Relaxed structures: Li3AlAs2Mo2O14

A uniaxial stress strained Li3AlAs2Mo2O14 along [001]. Positive strain is tensile. The atoms and the rest of the lattice relaxed, so that the only stress is the imposed one.

Li3AlAs2Mo2O14 (P-1), relaxed in PBE (VASP):
{"group": "P-1", "cell": {"a": 5.258, "b": 5.483, "c": 9.589, "alpha": 96.99, "beta": 101.96, "gamma": 106.01}, "sites": [["Al", "1d", 0.5, 0, 0], ["As", "2i", 0.1536, 0.227, 0.1757], ["Li", "1g", 0, 0.5, 0.5], ["Li", "2i", 0.1843, 0.3808, 0.8141], ["Mo", "2i", 0.4968, 0.8389, 0.353], ["O", "2i", 0.1308, 0.8042, 0.9588], ["O", "2i", 0.1335, 0.9786, 0.2686], ["O", "2i", 0.1605, 0.5076, 0.2901], ["O", "2i", 0.2799, 0.3324, 0.5951], ["O", "2i", 0.3251, 0.8378, 0.5366], ["O", "2i", 0.4359, 0.2937, 0.1051], ["O", "2i", 0.4445, 0.1333, 0.8229]]}

Li3AlAs2Mo2O14 (P-1), -2.4% uniaxial strain along [001], relaxed in PBE (VASP):
{"group": "P-1", "cell": {"a": 5.266, "b": 5.517, "c": 9.359, "alpha": 96.7, "beta": 101.19, "gamma": 106.33}, "sites": [["Al", "1d", 0.5, 0, 0], ["As", "2i", 0.1511, 0.2226, 0.1789], ["Li", "1g", 0, 0.5, 0.5], ["Li", "2i", 0.1855, 0.3871, 0.8157], ["Mo", "2i", 0.4935, 0.8316, 0.3551], ["O", "2i", 0.1282, 0.9716, 0.2714], ["O", "2i", 0.1294, 0.8045, 0.9577], ["O", "2i", 0.1578, 0.5024, 0.2948], ["O", "2i", 0.2831, 0.3362, 0.5921], ["O", "2i", 0.3245, 0.841, 0.5406], ["O", "2i", 0.4366, 0.2905, 0.1082], ["O", "2i", 0.4499, 0.1427, 0.8256]]}

Li3AlAs2Mo2O14 (P-1), -1.2% uniaxial strain along [001], relaxed in PBE (VASP):
{"group": "P-1", "cell": {"a": 5.261, "b": 5.499, "c": 9.474, "alpha": 96.83, "beta": 101.59, "gamma": 106.17}, "sites": [["Al", "1d", 0.5, 0, 0], ["As", "2i", 0.1524, 0.2248, 0.1773], ["Li", "1g", 0, 0.5, 0.5], ["Li", "2i", 0.1849, 0.384, 0.815], ["Mo", "2i", 0.4952, 0.8353, 0.354], ["O", "2i", 0.1301, 0.8043, 0.9582], ["O", "2i", 0.1309, 0.9749, 0.27], ["O", "2i", 0.1592, 0.5049, 0.2925], ["O", "2i", 0.2815, 0.3343, 0.5935], ["O", "2i", 0.3247, 0.8394, 0.5385], ["O", "2i", 0.4362, 0.2921, 0.1066], ["O", "2i", 0.4472, 0.138, 0.8243]]}

Li3AlAs2Mo2O14 (P-1), +1.2% uniaxial strain along [001], relaxed in PBE (VASP):
{"group": "P-1", "cell": {"a": 5.255, "b": 5.468, "c": 9.705, "alpha": 97.19, "beta": 102.33, "gamma": 105.82}, "sites": [["Al", "1d", 0.5, 0, 0], ["As", "2i", 0.1548, 0.2293, 0.174], ["Li", "1g", 0, 0.5, 0.5], ["Li", "2i", 0.1836, 0.3775, 0.8132], ["Mo", "2i", 0.4983, 0.8426, 0.3519], ["O", "2i", 0.1316, 0.8042, 0.9594], ["O", "2i", 0.1361, 0.9826, 0.2673], ["O", "2i", 0.1617, 0.5108, 0.2875], ["O", "2i", 0.2785, 0.3307, 0.5967], ["O", "2i", 0.3256, 0.8363, 0.5347], ["O", "2i", 0.4355, 0.2952, 0.1036], ["O", "2i", 0.4419, 0.1286, 0.8216]]}

Li3AlAs2Mo2O14 (P-1), +2.4% uniaxial strain along [001], relaxed in PBE (VASP):
{"group": "P-1", "cell": {"a": 5.252, "b": 5.453, "c": 9.82, "alpha": 97.42, "beta": 102.68, "gamma": 105.61}, "sites": [["Al", "1d", 0.5, 0, 0], ["As", "2i", 0.1559, 0.2318, 0.1724], ["Li", "1g", 0, 0.5, 0.5], ["Li", "2i", 0.1825, 0.3733, 0.8121], ["Mo", "2i", 0.4999, 0.8463, 0.3509], ["O", "2i", 0.1325, 0.8042, 0.96], ["O", "2i", 0.1388, 0.9871, 0.2661], ["O", "2i", 0.1629, 0.5144, 0.2847], ["O", "2i", 0.2774, 0.3292, 0.5985], ["O", "2i", 0.326, 0.8349, 0.533], ["O", "2i", 0.4349, 0.2967, 0.1022], ["O", "2i", 0.4391, 0.1237, 0.8201]]}

Li3AlAs2Mo2O14 (P-1), +2.4% uniaxial strain along [001], other dimensions held, relaxed in PBE (VASP):
{"group": "P-1", "cell": {"a": 5.263, "b": 5.485, "c": 9.82, "alpha": 97.16, "beta": 102.24, "gamma": 105.9}, "sites": [["Al", "1d", 0.5, 0, 0], ["As", "2i", 0.155, 0.2318, 0.1732], ["Li", "1g", 0, 0.5, 0.5], ["Li", "2i", 0.1823, 0.3734, 0.8116], ["Mo", "2i", 0.4987, 0.8461, 0.3512], ["O", "2i", 0.1321, 0.8046, 0.9585], ["O", "2i", 0.1377, 0.9873, 0.2669], ["O", "2i", 0.1625, 0.5136, 0.2851], ["O", "2i", 0.2797, 0.3282, 0.5988], ["O", "2i", 0.3257, 0.8361, 0.5339], ["O", "2i", 0.4339, 0.2951, 0.1021], ["O", "2i", 0.4418, 0.1246, 0.8204]]}
